Computed properties of SrMgAl2Si2 (P-3m1)

This crystal was modelled from SrMgGa4 (P-6m2) by replacing Ga by Si, then replacing 50% of the Si by Al in an ordered pattern.

r2SCAN: meta-GGA DFT (VASP), gave the structure
HSE06: hybrid DFT (VASP), at the r2SCAN geometry
PBEsol: plane-wave DFT (VASP), relaxed for itself
PET-MAD-S 1.6: machine-learned potential, relaxed for itself

Computing times, on virtual CPUs of a shared Intel Xeon server
Method | k-points | One run
r2SCAN (VASP) | 9×9×6 | not given
r2SCAN (GPAW) | 9×9×6 | 2.1 min on 4 CPUs
PBEsol (VASP) | 9×9×6 | not given
MS2 (GPAW) | 9×9×6 | 3.7 min on 4 CPUs
HSE06 (VASP) | 8×8×6 | not given
PET-MAD-S 1.6 | n/a | under 1 s on 1 CPU
One run is the wall time to compute the 6-atom cell from scratch, at fixed geometry with those k-points, plus any analysis of its bands, orbitals and charges, which differs between methods. HSE06 (VASP) takes its exact exchange from every second k-point along each axis.

HSE06 tends to make a metal's bands too wide and its moments too large, so a GGA is often nearer to measurement. The density of states is a broadened average over interpolated bands, and can be 20% or more from the value at the Fermi level itself.

{"space_group": "P-3m1 (No. 164)", "abc_angstrom": [4.503, 4.503, 7.045], "angles": [90, 90, 120], "sites": [["Mg", "1b", 0, 0, 0.5], ["Al", "2d", 0.3333, 0.6667, 0.3398], ["Si", "2d", 0.6667, 0.3333, 0.2909], ["Sr", "1a", 0, 0, 0]]}

At 0 K, PET-MAD-S 1.6 finds no imaginary vibration in a supercell of 48 atoms. Its r2SCAN energy of mixing from SrMgSi4 and SrMgAl4 in the P6/mmm structure is −116 meV/atom.

Property | Method and value
Formation energy (eV/atom) | r2SCAN gives −0.222, PBEsol gives −0.242, PET-MAD-S 1.6 gives −0.204
Volume per atom (Å³) | r2SCAN gives 20.62, PBEsol gives 20.15, PET-MAD-S 1.6 gives 20.63
Bulk modulus (GPa) | PET-MAD-S 1.6 gives 52
Density of states within 0.4 eV of E_F (states/eV per atom) | r2SCAN gives 0.28, HSE06 gives 0.24, PBEsol gives 0.31

It has no band gap in r2SCAN. It has none in HSE06 either.